Relaxed structures: Sc2S3

In Sc2S3, one S atom in 30 (site 1 of 2) was replaced by P or Te. All runs used one cell of 50 atoms, in which the atoms and the lattice relaxed.

Sc2S3 (C2/c), relaxed in HSE06:
{"group": "C2/c", "cell": {"a": 6.496, "b": 10.951, "c": 6.349, "beta": 109.93}, "sites": [["S", "4c", 0.25, 0.25, 0], ["S", "8f", 0.2292, 0.4113, 0.4998], ["Sc", "4e", 0, 0.2432, 0.25], ["Sc", "4e", 0, 0.4115, 0.75]]}

Sc2S3 (C2/c), relaxed in r2SCAN+rVV10:
{"group": "C2/c", "cell": {"a": 6.44, "b": 10.928, "c": 6.337, "beta": 109.83}, "sites": [["S", "4c", 0.25, 0.25, 0], ["S", "8f", 0.2334, 0.4125, 0.4999], ["Sc", "4e", 0, 0.2441, 0.25], ["Sc", "4e", 0, 0.4126, 0.75]]}

P substituting for S (site 1 of 2) in Sc2S3 (C2/c), 1 in 30, spin-polarized, relaxed in HSE06:
{"group": "P-1", "cell": {"a": 10.542, "b": 10.965, "c": 11.081, "alpha": 60.48, "beta": 75.02, "gamma": 89.93}, "sites": [["P", "1d", 0.5, 0, 0], ["S", "1a", 0, 0, 0], ["S", "2i", 0.0085, 0.3348, 0.0082], ["S", "2i", 0.092, 0.5435, 0.5912], ["S", "2i", 0.0994, 0.1988, 0.6001], ["S", "2i", 0.1084, 0.8566, 0.6084], ["S", "2i", 0.1929, 0.0655, 0.1909], ["S", "2i", 0.2002, 0.3997, 0.1996], ["S", "2i", 0.2075, 0.7321, 0.2101], ["S", "2i", 0.291, 0.9415, 0.7922], ["S", "2i", 0.3006, 0.6004, 0.7986], ["S", "2i", 0.3066, 0.2585, 0.8068], ["S", "2i", 0.3905, 0.4619, 0.3942], ["S", "2i", 0.4016, 0.8053, 0.395], ["S", "2i", 0.4087, 0.1343, 0.4082], ["S", "2i", 0.4916, 0.3429, 0.9912], ["Sc", "2i", 0.0492, 0.9378, 0.7996], ["Sc", "2i", 0.05, 0.5934, 0.7999], ["Sc", "2i", 0.1496, 0.4616, 0.3996], ["Sc", "2i", 0.1497, 0.8064, 0.3991], ["Sc", "2i", 0.2465, 0.9925, 0.9998], ["Sc", "2i", 0.2502, 0.3389, 0.9984], ["Sc", "2i", 0.348, 0.2051, 0.6017], ["Sc", "2i", 0.3501, 0.8616, 0.5994], ["Sc", "2i", 0.4496, 0.3923, 0.2004], ["Sc", "2i", 0.4497, 0.7323, 0.2048]]}

P substituting for S (site 1 of 2) in Sc2S3 (C2/c), 1 in 30, spin-polarized, relaxed in PBEsol:
{"group": "P-1", "cell": {"a": 10.388, "b": 10.86, "c": 10.937, "alpha": 60.36, "beta": 75.3, "gamma": 89.94}, "sites": [["P", "1d", 0.5, 0, 0], ["S", "1a", 0, 0, 0], ["S", "2i", 0.0063, 0.3343, 0.0059], ["S", "2i", 0.0944, 0.541, 0.5931], ["S", "2i", 0.0994, 0.1987, 0.5999], ["S", "2i", 0.1062, 0.8595, 0.6062], ["S", "2i", 0.1954, 0.0664, 0.1928], ["S", "2i", 0.2002, 0.4001, 0.1993], ["S", "2i", 0.2053, 0.7318, 0.2076], ["S", "2i", 0.2933, 0.9386, 0.7945], ["S", "2i", 0.3007, 0.6005, 0.798], ["S", "2i", 0.3045, 0.2613, 0.8046], ["S", "2i", 0.3927, 0.4627, 0.3965], ["S", "2i", 0.402, 0.8069, 0.3935], ["S", "2i", 0.4065, 0.1337, 0.4059], ["S", "2i", 0.4936, 0.3398, 0.9938], ["Sc", "2i", 0.0492, 0.9364, 0.8], ["Sc", "2i", 0.05, 0.5947, 0.7998], ["Sc", "2i", 0.1495, 0.8052, 0.3991], ["Sc", "2i", 0.1498, 0.4632, 0.3995], ["Sc", "2i", 0.2466, 0.9938, 0.9997], ["Sc", "2i", 0.2501, 0.3377, 0.9983], ["Sc", "2i", 0.3479, 0.204, 0.6016], ["Sc", "2i", 0.3501, 0.8632, 0.5992], ["Sc", "2i", 0.4495, 0.3938, 0.2005], ["Sc", "2i", 0.45, 0.7319, 0.2038]]}

P substituting for S (site 1 of 2) in Sc2S3 (C2/c), 1 in 30, spin-polarized, relaxed in r2SCAN:
{"group": "P-1", "cell": {"a": 10.546, "b": 10.98, "c": 11.076, "alpha": 60.43, "beta": 75.2, "gamma": 89.94}, "sites": [["P", "1d", 0.5, 0, 0], ["S", "1a", 0, 0, 0], ["S", "2i", 0.0081, 0.3348, 0.0073], ["S", "2i", 0.0924, 0.5427, 0.592], ["S", "2i", 0.0994, 0.1988, 0.6], ["S", "2i", 0.108, 0.8575, 0.6077], ["S", "2i", 0.1933, 0.0657, 0.1917], ["S", "2i", 0.2001, 0.3998, 0.1996], ["S", "2i", 0.207, 0.7321, 0.2092], ["S", "2i", 0.2914, 0.9408, 0.7929], ["S", "2i", 0.3006, 0.6004, 0.7985], ["S", "2i", 0.3062, 0.2593, 0.8061], ["S", "2i", 0.391, 0.4621, 0.3949], ["S", "2i", 0.4015, 0.805, 0.3952], ["S", "2i", 0.4083, 0.1342, 0.4074], ["S", "2i", 0.492, 0.3421, 0.992], ["Sc", "2i", 0.0493, 0.9374, 0.7998], ["Sc", "2i", 0.05, 0.5939, 0.7999], ["Sc", "2i", 0.1495, 0.806, 0.3992], ["Sc", "2i", 0.1497, 0.4622, 0.3995], ["Sc", "2i", 0.2465, 0.993, 0.9998], ["Sc", "2i", 0.2502, 0.3385, 0.9983], ["Sc", "2i", 0.3479, 0.2049, 0.6016], ["Sc", "2i", 0.3501, 0.8621, 0.5994], ["Sc", "2i", 0.4496, 0.3927, 0.2005], ["Sc", "2i", 0.4497, 0.7323, 0.2045]]}

P substituting for S (site 1 of 2) in Sc2S3 (C2/c), 1 in 30, spin-polarized, relaxed in r2SCAN+rVV10:
{"group": "P-1", "cell": {"a": 10.482, "b": 10.942, "c": 11.023, "alpha": 60.39, "beta": 75.4, "gamma": 89.95}, "sites": [["P", "1d", 0.5, 0, 0], ["S", "1a", 0, 0, 0], ["S", "2i", 0.0069, 0.3345, 0.0064], ["S", "2i", 0.0936, 0.5415, 0.5929], ["S", "2i", 0.0994, 0.1988, 0.6], ["S", "2i", 0.1069, 0.8588, 0.6066], ["S", "2i", 0.1945, 0.066, 0.1926], ["S", "2i", 0.2001, 0.3998, 0.1995], ["S", "2i", 0.2058, 0.7319, 0.2082], ["S", "2i", 0.2926, 0.9395, 0.794], ["S", "2i", 0.3006, 0.6004, 0.7985], ["S", "2i", 0.3051, 0.2606, 0.8051], ["S", "2i", 0.3921, 0.4624, 0.3959], ["S", "2i", 0.4016, 0.8051, 0.3951], ["S", "2i", 0.4071, 0.1339, 0.4064], ["S", "2i", 0.4931, 0.3408, 0.993], ["Sc", "2i", 0.0493, 0.9368, 0.7998], ["Sc", "2i", 0.05, 0.5944, 0.7999], ["Sc", "2i", 0.1496, 0.8054, 0.3992], ["Sc", "2i", 0.1497, 0.4628, 0.3996], ["Sc", "2i", 0.2465, 0.9935, 0.9998], ["Sc", "2i", 0.2501, 0.3378, 0.9984], ["Sc", "2i", 0.348, 0.2043, 0.6016], ["Sc", "2i", 0.3501, 0.8627, 0.5995], ["Sc", "2i", 0.4496, 0.3933, 0.2005], ["Sc", "2i", 0.4498, 0.7318, 0.2044]]}

Te substituting for S (site 1 of 2) in Sc2S3 (C2/c), 1 in 30, relaxed in HSE06:
{"group": "P-1", "cell": {"a": 10.626, "b": 10.994, "c": 11.102, "alpha": 60.77, "beta": 74.84, "gamma": 89.97}, "sites": [["S", "1a", 0, 0, 0], ["S", "2i", 0.0094, 0.3349, 0.0083], ["S", "2i", 0.0908, 0.5438, 0.591], ["S", "2i", 0.0985, 0.1981, 0.6004], ["S", "2i", 0.1099, 0.8545, 0.6089], ["S", "2i", 0.1888, 0.0648, 0.1925], ["S", "2i", 0.1997, 0.3981, 0.2005], ["S", "2i", 0.21, 0.7299, 0.2122], ["S", "2i", 0.2882, 0.9413, 0.7918], ["S", "2i", 0.2999, 0.6002, 0.8011], ["S", "2i", 0.3059, 0.2564, 0.8076], ["S", "2i", 0.3881, 0.4563, 0.3968], ["S", "2i", 0.4004, 0.7953, 0.4047], ["S", "2i", 0.4096, 0.1326, 0.4081], ["S", "2i", 0.4905, 0.348, 0.9862], ["Sc", "2i", 0.0498, 0.9378, 0.7961], ["Sc", "2i", 0.0503, 0.5924, 0.8006], ["Sc", "2i", 0.1483, 0.4592, 0.4006], ["Sc", "2i", 0.1503, 0.806, 0.3993], ["Sc", "2i", 0.2369, 0.9905, 0.0017], ["Sc", "2i", 0.2497, 0.3394, 0.9982], ["Sc", "2i", 0.3471, 0.2017, 0.6028], ["Sc", "2i", 0.3504, 0.8595, 0.6006], ["Sc", "2i", 0.4486, 0.7185, 0.2176], ["Sc", "2i", 0.4502, 0.3895, 0.1996], ["Te", "1d", 0.5, 0, 0]]}

Te substituting for S (site 1 of 2) in Sc2S3 (C2/c), 1 in 30, relaxed in PBEsol:
{"group": "P-1", "cell": {"a": 10.476, "b": 10.888, "c": 10.962, "alpha": 60.69, "beta": 75.1, "gamma": 89.99}, "sites": [["S", "1a", 0, 0, 0], ["S", "2i", 0.0072, 0.3343, 0.0063], ["S", "2i", 0.093, 0.5412, 0.5929], ["S", "2i", 0.0983, 0.1978, 0.6005], ["S", "2i", 0.1079, 0.8569, 0.607], ["S", "2i", 0.1914, 0.0657, 0.1944], ["S", "2i", 0.1997, 0.3982, 0.2005], ["S", "2i", 0.2084, 0.7294, 0.21], ["S", "2i", 0.2903, 0.9382, 0.7943], ["S", "2i", 0.3, 0.6002, 0.8009], ["S", "2i", 0.3035, 0.2584, 0.8061], ["S", "2i", 0.39, 0.4562, 0.3996], ["S", "2i", 0.4007, 0.7963, 0.4038], ["S", "2i", 0.4073, 0.1318, 0.406], ["S", "2i", 0.4924, 0.3452, 0.9882], ["Sc", "2i", 0.0495, 0.9363, 0.7969], ["Sc", "2i", 0.0504, 0.5934, 0.8005], ["Sc", "2i", 0.1483, 0.4601, 0.4009], ["Sc", "2i", 0.1505, 0.805, 0.3993], ["Sc", "2i", 0.2366, 0.9911, 0.0021], ["Sc", "2i", 0.2495, 0.3381, 0.9983], ["Sc", "2i", 0.3467, 0.1999, 0.6031], ["Sc", "2i", 0.3504, 0.861, 0.6006], ["Sc", "2i", 0.449, 0.717, 0.2177], ["Sc", "2i", 0.4501, 0.3906, 0.1998], ["Te", "1d", 0.5, 0, 0]]}

Te substituting for S (site 1 of 2) in Sc2S3 (C2/c), 1 in 30, relaxed in r2SCAN:
{"group": "P-1", "cell": {"a": 10.631, "b": 11.011, "c": 11.1, "alpha": 60.73, "beta": 75.02, "gamma": 89.98}, "sites": [["S", "1a", 0, 0, 0], ["S", "2i", 0.009, 0.3349, 0.0075], ["S", "2i", 0.0912, 0.5429, 0.5918], ["S", "2i", 0.0985, 0.1981, 0.6003], ["S", "2i", 0.1095, 0.8553, 0.6082], ["S", "2i", 0.1893, 0.065, 0.1934], ["S", "2i", 0.1997, 0.3983, 0.2004], ["S", "2i", 0.2094, 0.73, 0.2115], ["S", "2i", 0.2886, 0.9407, 0.7925], ["S", "2i", 0.2999, 0.6003, 0.8011], ["S", "2i", 0.3055, 0.2574, 0.8068], ["S", "2i", 0.3885, 0.4564, 0.3976], ["S", "2i", 0.4004, 0.7953, 0.4047], ["S", "2i", 0.4091, 0.1325, 0.4072], ["S", "2i", 0.4908, 0.3472, 0.987], ["Sc", "2i", 0.0497, 0.9373, 0.7963], ["Sc", "2i", 0.0503, 0.5928, 0.8006], ["Sc", "2i", 0.1483, 0.4597, 0.4005], ["Sc", "2i", 0.1501, 0.8056, 0.3994], ["Sc", "2i", 0.2369, 0.9909, 0.0017], ["Sc", "2i", 0.2496, 0.339, 0.9982], ["Sc", "2i", 0.347, 0.2014, 0.6027], ["Sc", "2i", 0.3504, 0.8601, 0.6005], ["Sc", "2i", 0.4486, 0.7181, 0.2175], ["Sc", "2i", 0.4502, 0.3899, 0.1996], ["Te", "1d", 0.5, 0, 0]]}

Te substituting for S (site 1 of 2) in Sc2S3 (C2/c), 1 in 30, relaxed in r2SCAN+rVV10:
{"group": "P-1", "cell": {"a": 10.564, "b": 10.971, "c": 11.044, "alpha": 60.69, "beta": 75.22, "gamma": 90.0}, "sites": [["S", "1a", 0, 0, 0], ["S", "2i", 0.0078, 0.3345, 0.0066], ["S", "2i", 0.0924, 0.5417, 0.5927], ["S", "2i", 0.0984, 0.198, 0.6003], ["S", "2i", 0.1084, 0.8565, 0.6073], ["S", "2i", 0.1905, 0.0654, 0.1943], ["S", "2i", 0.1997, 0.3982, 0.2005], ["S", "2i", 0.2084, 0.7297, 0.2103], ["S", "2i", 0.2897, 0.9393, 0.7935], ["S", "2i", 0.2999, 0.6003, 0.8011], ["S", "2i", 0.3043, 0.2585, 0.8059], ["S", "2i", 0.3896, 0.4566, 0.3988], ["S", "2i", 0.4004, 0.7955, 0.4045], ["S", "2i", 0.4079, 0.1321, 0.4062], ["S", "2i", 0.492, 0.3459, 0.9879], ["Sc", "2i", 0.0496, 0.9366, 0.7965], ["Sc", "2i", 0.0503, 0.5932, 0.8006], ["Sc", "2i", 0.1483, 0.4601, 0.4008], ["Sc", "2i", 0.1504, 0.8052, 0.3994], ["Sc", "2i", 0.2369, 0.9912, 0.0019], ["Sc", "2i", 0.2496, 0.3383, 0.9982], ["Sc", "2i", 0.3469, 0.2007, 0.6027], ["Sc", "2i", 0.3504, 0.8607, 0.6006], ["Sc", "2i", 0.4487, 0.7177, 0.2173], ["Sc", "2i", 0.4501, 0.3903, 0.1998], ["Te", "1d", 0.5, 0, 0]]}
